Relaxed structures: Cu2HgSnS2Se2

In Cu2HgSnS2Se2, every Hg atom was replaced by Mg or Zn. Each began in the structure of Cu2HgSnS2Se2, and the atoms and the lattice relaxed within its symmetry.

Cu2HgSnS2Se2 (C2), relaxed in LDA (VASP):
{"group": "C2", "cell": {"a": 12.392, "b": 5.613, "c": 5.632, "beta": 116.58}, "sites": [["Cu", "4c", 0.2498, 0.9992, 0.2775], ["Hg", "2a", 0, 0.4934, 0], ["S", "4c", 0.1414, 0.2465, 0.3968], ["Se", "4c", 0.1467, 0.7583, 0.89], ["Sn", "2b", 0, 0.0118, 0.5]]}

Cu2HgSnS2Se2 (C2), relaxed in HISS (our DFT code):
{"group": "C2", "cell": {"a": 12.529, "b": 5.703, "c": 5.719, "beta": 116.63}, "sites": [["Cu", "4c", 0.2494, 0.5, 0.72], ["Hg", "2a", 0, 0.4957, 0], ["S", "4c", 0.1326, 0.2415, 0.3928], ["Se", "4c", 0.14, 0.7625, 0.8799], ["Sn", "2b", 0, 0.0092, 0.5]]}

Cu2MgSnS2Se2 (C2), relaxed in HSE06 (our DFT code):
{"group": "C2", "cell": {"a": 12.496, "b": 5.678, "c": 5.694, "beta": 116.79}, "sites": [["Cu", "4c", 0.2498, 0.5025, 0.722], ["Mg", "2a", 0, 0.488, 0], ["S", "4c", 0.1307, 0.2497, 0.3845], ["Se", "4c", 0.1372, 0.7555, 0.8851], ["Sn", "2b", 0, 0.0096, 0.5]]}

Cu2MgSnS2Se2 (C2), relaxed in LDA (SIESTA):
{"group": "C2", "cell": {"a": 12.251, "b": 5.598, "c": 5.626, "beta": 117.04}, "sites": [["Cu", "4c", 0.2497, 0.5007, 0.7183], ["Mg", "2a", 0, 0.4889, 0], ["S", "4c", 0.1377, 0.2532, 0.386], ["Se", "4c", 0.1433, 0.7517, 0.8934], ["Sn", "2b", 0, 0.013, 0.5]]}

Cu2ZnSnS2Se2 (C2), relaxed in LDA (VASP):
{"group": "C2", "cell": {"a": 12.23, "b": 5.46, "c": 5.476, "beta": 116.52}, "sites": [["Cu", "4c", 0.2499, 0.5032, 0.7223], ["S", "4c", 0.1335, 0.2629, 0.3727], ["Se", "4c", 0.1386, 0.7407, 0.8998], ["Sn", "2b", 0, 0.0117, 0.5], ["Zn", "2a", 0, 0.4878, 0]]}

Cu2ZnSnS2Se2 (C2), relaxed in SCAN+rVV10 (VASP):
{"group": "C2", "cell": {"a": 12.362, "b": 5.497, "c": 5.53, "beta": 116.38}, "sites": [["Cu", "4c", 0.2484, 0.0052, 0.2776], ["S", "4c", 0.1316, 0.2625, 0.3753], ["Se", "4c", 0.1372, 0.7419, 0.8977], ["Sn", "2b", 0, 0.0088, 0.5], ["Zn", "2a", 0, 0.4851, 0]]}

Cu2ZnSnS2Se2 (C2), relaxed in HISS (our DFT code):
{"group": "C2", "cell": {"a": 12.476, "b": 5.531, "c": 5.543, "beta": 116.22}, "sites": [["Cu", "4c", 0.2499, 0.5033, 0.7219], ["S", "4c", 0.1266, 0.2566, 0.3729], ["Se", "4c", 0.1331, 0.747, 0.8889], ["Sn", "2b", 0, 0.01, 0.5], ["Zn", "2a", 0, 0.4891, 0]]}

Cu2ZnSnS2Se2 (C2), relaxed in HSE06 (our DFT code):
{"group": "C2", "cell": {"a": 12.518, "b": 5.562, "c": 5.575, "beta": 116.28}, "sites": [["Cu", "4c", 0.2498, 0.5032, 0.7216], ["S", "4c", 0.128, 0.2572, 0.3735], ["Se", "4c", 0.1344, 0.7464, 0.8906], ["Sn", "2b", 0, 0.0101, 0.5], ["Zn", "2a", 0, 0.4893, 0]]}
